Orthorhombic HoMnB4 from first principles

The starting structure is Materials Project mp-978098.

VASP relaxed the atoms and the lattice in PBE, with PBE PAW potentials (B, Mn_pv, Ho_3), a 520 eV cutoff, Gaussian smearing of 0.1 eV and 5×2×8 k-points along the computed cell's own vectors. The spins are collinear and spin–orbit coupling is left out, so no moment has an orbital part. An atom's moment is the part within a sphere round it, so the atoms' moments needn't add up to the cell's. In a test, such moments on V to Ni lay typically 0.2 to 0.4 μB from measured ordered moments. In a test, a search of spin orders like the one below ended with antiparallel spins for three in four known antiferromagnets, and with parallel ones for seven in eight ferromagnets.

Computing times, on virtual CPUs of a shared Intel Xeon server
Method | k-points | Work | Runs | Total CPU time
PBE (VASP) | 5×2×8 | 1 cell of 24 atoms, relaxed | 4 | 2.1 h
A total includes any relaxation, mostly from another method's geometry, and further runs for band edges, spin states, other properties or references, whose cells and meshes can differ.

The 4f electrons of Ho are frozen in the core, as in Ho³⁺, so no computed moment includes theirs. By Hund's rules the free ion has 10 μB, from spin and orbit together, and a crystal's field can lower that. The PBE formation energy is against the pure elements, each relaxed by the same method, and has no fitted corrections. In a test on known compounds, such values lay typically 0.05 eV per atom from measured enthalpies, and over 0.18 in one case of ten. It doesn't show whether the crystal is stable against other compounds.

The crystal is orthorhombic (Pbam). Its 24-atom cell in fractional coordinates:
a, b, c = 5.89, 11.393, 3.392 Å; α, β, γ = 90°, 90°, 90°
B 0.9752 0.1911 0
B 0.0248 0.8089 0
B 0.4752 0.3089 0
B 0.5248 0.6911 0
B 0.7812 0.3162 0
B 0.2188 0.6838 0
B 0.2812 0.1838 0
B 0.7188 0.8162 0
B 0.8622 0.4678 0
B 0.1378 0.5322 0
B 0.3622 0.0322 0
B 0.6378 0.9678 0
B 0.8877 0.0464 0
B 0.1123 0.9536 0
B 0.3877 0.4536 0
B 0.6123 0.5464 0
Mn 0.6275 0.4162 0.5
Mn 0.3725 0.5838 0.5
Mn 0.1275 0.0838 0.5
Mn 0.8725 0.9162 0.5
Ho 0.6262 0.1504 0.5
Ho 0.3738 0.8496 0.5
Ho 0.1262 0.3496 0.5
Ho 0.8738 0.6504 0.5

Spin moments in μB, without the 4f electrons of Ho, in the same order of atoms:
PBE: −0.01 −0.01 −0.01 −0.01 −0.01 −0.01 −0.01 −0.01 0.00 0.00 0.00 0.00 −0.02 −0.02 −0.02 −0.02 0.96 0.96 0.96 0.96 −0.04 −0.04 −0.04 −0.04

Property | Method and value
Net spin moment of the 24-atom cell, without the 4f electrons of Ho | PBE gives 3.58 μB
Formation energy | PBE gives −0.666 eV/atom
Volume | PBE gives 9.48 Å³ per atom

In PBE the state given has parallel spins, and no gap or one of under 0.1 eV. Its spins started with sizes of 4 μB on Mn. The crystal was first relaxed from a start with parallel spins, and two other patterns of signs were then tried at that geometry. The first state is the one given. The nearest other had antiparallel spins that cancel, and lay 6 meV per atom of Mn above it. So small a difference leaves the true order open. The relaxation kept the symmetry of the atoms and their starting spins. Any distortions of under 0.02 Å were then averaged out.